Relaxed structures: Ba2BiTaO6

In Ba2BiTaO6, every Bi atom was replaced by P or Sb. Each began in the structure of Ba2BiTaO6, and the atoms and the lattice relaxed within its symmetry.

Ba2PTaO6 (P4/mmm), unstable to distortion according to a learned potential, relaxed in r2SCAN (VASP):
{"group": "P4/mmm", "cell": {"a": 4.039, "c": 8.359}, "sites": [["Ba", "2h", 0.5, 0.5, 0.2699], ["O", "2e", 0, 0.5, 0.5], ["O", "2f", 0, 0.5, 0], ["O", "2g", 0, 0, 0.2356], ["P", "1b", 0, 0, 0.5], ["Ta", "1a", 0, 0, 0]]}

Ba2SbTaO6 (P4/mmm), unstable to distortion according to a learned potential, relaxed in PBE (GPAW) (doubtful):
{"group": "P4/mmm", "cell": {"a": 4.236, "c": 8.666}, "sites": [["Ba", "2h", 0.5, 0.5, 0.2545], ["O", "2e", 0, 0.5, 0.5], ["O", "2f", 0, 0.5, 0], ["O", "2g", 0, 0, 0.2258], ["Sb", "1b", 0, 0, 0.5], ["Ta", "1a", 0, 0, 0]]}
